Relaxed structures: Y2Pd9Te

In Y2Pd9Te, one Y atom in 4 was replaced by Sc, Zr or Bi. All runs used one cell of 24 atoms, in which the atoms and the lattice relaxed.

Sc substituting for Y in Y2Pd9Te (P4/mmm), 1 in 4, relaxed in r2SCAN:
{"group": "I4mm", "cell": {"a": 5.743, "c": 24.467}, "sites": [["Pd", "4b", 0, 0.5, 0.1663], ["Pd", "4b", 0, 0.5, 0.3345], ["Pd", "4b", 0, 0.5, 0.4991], ["Pd", "8c", 0.241, 0.241, 0.9159], ["Pd", "8c", 0.2443, 0.2443, 0.5823], ["Pd", "8c", 0.2483, 0.2483, 0.7521], ["Sc", "2a", 0, 0, 0.8297], ["Te", "2a", 0, 0, 0.0101], ["Te", "2a", 0, 0, 0.4876], ["Y", "2a", 0, 0, 0.1662], ["Y", "2a", 0, 0, 0.335], ["Y", "2a", 0, 0, 0.6704]]}

Sc substituting for Y in Y2Pd9Te (P4/mmm), 1 in 4, relaxed in PBEsol:
{"group": "I4mm", "cell": {"a": 5.691, "c": 24.143}, "sites": [["Pd", "4b", 0, 0.5, 0.1655], ["Pd", "4b", 0, 0.5, 0.3352], ["Pd", "4b", 0, 0.5, 0.4991], ["Pd", "8c", 0.2443, 0.2443, 0.917], ["Pd", "8c", 0.2474, 0.2474, 0.752], ["Pd", "8c", 0.2477, 0.2477, 0.5812], ["Sc", "2a", 0, 0, 0.8312], ["Te", "2a", 0, 0, 0.0039], ["Te", "2a", 0, 0, 0.4942], ["Y", "2a", 0, 0, 0.1677], ["Y", "2a", 0, 0, 0.3336], ["Y", "2a", 0, 0, 0.6688]]}

Zr substituting for Y in Y2Pd9Te (P4/mmm), 1 in 4, relaxed in r2SCAN:
{"group": "I4mm", "cell": {"a": 5.743, "c": 24.476}, "sites": [["Pd", "4b", 0, 0.5, 0.1664], ["Pd", "4b", 0, 0.5, 0.3343], ["Pd", "4b", 0, 0.5, 0.4983], ["Pd", "8c", 0.2431, 0.2431, 0.9153], ["Pd", "8c", 0.2469, 0.2469, 0.5822], ["Pd", "8c", 0.2474, 0.2474, 0.7522], ["Te", "2a", 0, 0, 0.0064], ["Te", "2a", 0, 0, 0.495], ["Y", "2a", 0, 0, 0.1666], ["Y", "2a", 0, 0, 0.3343], ["Y", "2a", 0, 0, 0.669], ["Zr", "2a", 0, 0, 0.8319]]}

Zr substituting for Y in Y2Pd9Te (P4/mmm), 1 in 4, relaxed in PBEsol:
{"group": "I4mm", "cell": {"a": 5.692, "c": 24.193}, "sites": [["Pd", "4b", 0, 0.5, 0.1658], ["Pd", "4b", 0, 0.5, 0.3349], ["Pd", "4b", 0, 0.5, 0.4985], ["Pd", "8c", 0.2449, 0.2449, 0.9163], ["Pd", "8c", 0.247, 0.247, 0.7521], ["Pd", "8c", 0.2489, 0.2489, 0.5815], ["Te", "2a", 0, 0, 0.0029], ["Te", "2a", 0, 0, 0.4981], ["Y", "2a", 0, 0, 0.1675], ["Y", "2a", 0, 0, 0.3335], ["Y", "2a", 0, 0, 0.6681], ["Zr", "2a", 0, 0, 0.8321]]}

Bi substituting for Y in Y2Pd9Te (P4/mmm), 1 in 4, relaxed in r2SCAN:
{"group": "I4mm", "cell": {"a": 5.776, "c": 24.514}, "sites": [["Bi", "2a", 0, 0, 0.8318], ["Pd", "4b", 0, 0.5, 0.1665], ["Pd", "4b", 0, 0.5, 0.335], ["Pd", "4b", 0, 0.5, 0.4993], ["Pd", "8c", 0.2447, 0.2447, 0.5823], ["Pd", "8c", 0.2475, 0.2475, 0.2504], ["Pd", "8c", 0.2484, 0.2484, 0.9172], ["Te", "2a", 0, 0, 0.0085], ["Te", "2a", 0, 0, 0.4917], ["Y", "2a", 0, 0, 0.1642], ["Y", "2a", 0, 0, 0.3339], ["Y", "2a", 0, 0, 0.6685]]}

Bi substituting for Y in Y2Pd9Te (P4/mmm), 1 in 4, relaxed in PBEsol:
{"group": "I4mm", "cell": {"a": 5.721, "c": 24.231}, "sites": [["Bi", "2a", 0, 0, 0.8319], ["Pd", "4b", 0, 0.5, 0.1658], ["Pd", "4b", 0, 0.5, 0.3357], ["Pd", "4b", 0, 0.5, 0.4992], ["Pd", "8c", 0.2476, 0.2476, 0.5815], ["Pd", "8c", 0.248, 0.248, 0.2503], ["Pd", "8c", 0.2497, 0.2497, 0.4182], ["Te", "2a", 0, 0, 0.0038], ["Te", "2a", 0, 0, 0.497], ["Y", "2a", 0, 0, 0.1654], ["Y", "2a", 0, 0, 0.3332], ["Y", "2a", 0, 0, 0.6673]]}
